Ca3Ni7Si2 (R-3m)

The starting structure is a calculated one from the Alexandria database (agm005614582).

How was it computed?
Our DFT code relaxed the cell in PBEsol, with our DFT code's soft PAW datasets, plane waves to 420 eV, Gaussian smearing of 0.1 eV. That geometry also served for the hybrid HSE06 (our DFT code). A copy was also relaxed with the machine-learned potential MACE-MPA-0 and r2SCAN (our DFT code).

Computing times, on virtual CPUs of a shared AMD EPYC server
Method | k-points | One run
PBEsol (our DFT code) | 7×7×4 | 54 s on 1 CPU
r2SCAN (our DFT code) | 7×7×4 | 61 s on 1 CPU
r2SCAN-L (VASP) | 7×7×4 | not given
HSE06 (our DFT code) | 7×7×4 | 68 s on 8 CPUs
MACE-MPA-0 | n/a | under 1 s on 1 CPU
One run is the wall time to compute the 12-atom cell from scratch, at fixed geometry with those k-points, plus any analysis of its bands, orbitals and charges, which differs between methods.

The properties listed below are for a state with no moment on Ni. HSE06 tends to make a metal's bands too wide and its moments too large, so a GGA is often nearer to measurement. The density of states is a broadened average over interpolated bands, and can be 20% or more from the value at the Fermi level itself.

What does the calculation predict?
Formation energy (eV/atom): PBEsol gives −0.440, MACE-MPA-0 gives −0.417, r2SCAN gives −0.381
Volume per atom (Å³): PBEsol gives 14.32, MACE-MPA-0 gives 14.98, r2SCAN gives 14.58
Bulk modulus (GPa): PBEsol gives 112, MACE-MPA-0 gives 88, r2SCAN gives 108
Density of states within 0.4 eV of E_F (states/eV per atom): PBEsol gives 0.57, HSE06 gives 0.35, r2SCAN gives 0.53
Shear modulus (GPa): PBEsol gives 54, MACE-MPA-0 gives 42, r2SCAN gives 51
Debye temperature from elasticity (K): PBEsol gives 424, MACE-MPA-0 gives 376, r2SCAN gives 411

It has no band gap in PBEsol. It has none in HSE06 either.

What is known of its stability?
At 0 K, PBEsol finds no imaginary vibration at the zone centre.

Where are the atoms?
data_Ca3Ni7Si2
_symmetry_space_group_name_H-M 'R-3m'
_symmetry_Int_Tables_number 166
_cell_length_a 5.118
_cell_length_b 5.118
_cell_length_c 22.718
_cell_angle_alpha 90
_cell_angle_beta 90
_cell_angle_gamma 120
loop_
_atom_site_label
_atom_site_fract_x
_atom_site_fract_y
_atom_site_fract_z
Si1 0 0 0.3314
Ca1 0 0 0
Ca2 0 0 0.1416
Ni1 0 0 0.5
Ni2 0.0075 0.5038 0.0768